Cubic Sn2AlBiO6 from first principles

Sn2AlBiO6 was built from Sr2AlBiO6 (Fm-3m) by replacing Sr by Sn.

r2SCAN: meta-GGA DFT (VASP), gave the structure
PBEsol: plane-wave DFT (VASP), relaxed for itself
SevenNet-l3i5: machine-learned potential, relaxed for itself

Computing times, on virtual CPUs of a shared server
Method | k-points | One run
r2SCAN (VASP) | 8×8×8 | 4.8 min on 1 CPU
PBEsol (VASP) | 8×8×8 | 1.8 min on 1 CPU
rSCAN (VASP) | 8×8×8 | 5.2 min on 1 CPU
SevenNet-l3i5 | n/a | 1.1 s on 1 CPU
One run is the wall time to compute the 10-atom cell from scratch, at fixed geometry with those k-points, plus any analysis of its bands, orbitals and charges, which differs between methods.

A machine-learned potential finds that this structure, once disturbed, distorts and gains at least 355 meV per atom. The density of states is a broadened average over interpolated bands, and can be 20% or more from the value at the Fermi level itself. Spin-orbit coupling is left out of the properties listed below, though the crystal holds Bi.

Method | Band gap (eV) | Formation energy (eV/atom) | Volume per atom (Å³) | Density of states at E_F (states/eV per atom)
r2SCAN | 0.10 | −1.419 | 12.60 | n/a
PBEsol | 0.00 | −1.401 | 12.54 | 0.03
SevenNet-l3i5 | n/a | −1.284 | 13.13 | n/a

At 0 K, SevenNet-l3i5 finds it unstable, with imaginary vibration at the zone centre (down to 220i cm⁻¹).

The crystal is cubic (Fm-3m). Its primitive cell in fractional coordinates:
a, b, c = 5.627, 5.627, 5.627 Å; α, β, γ = 60°, 60°, 60°
O 0.761 0.239 0.239
O 0.239 0.761 0.761
O 0.239 0.761 0.239
O 0.761 0.239 0.761
O 0.239 0.239 0.761
O 0.761 0.761 0.239
Al 0 0 0
Sn 0.25 0.25 0.25
Sn 0.75 0.75 0.75
Bi 0.5 0.5 0.5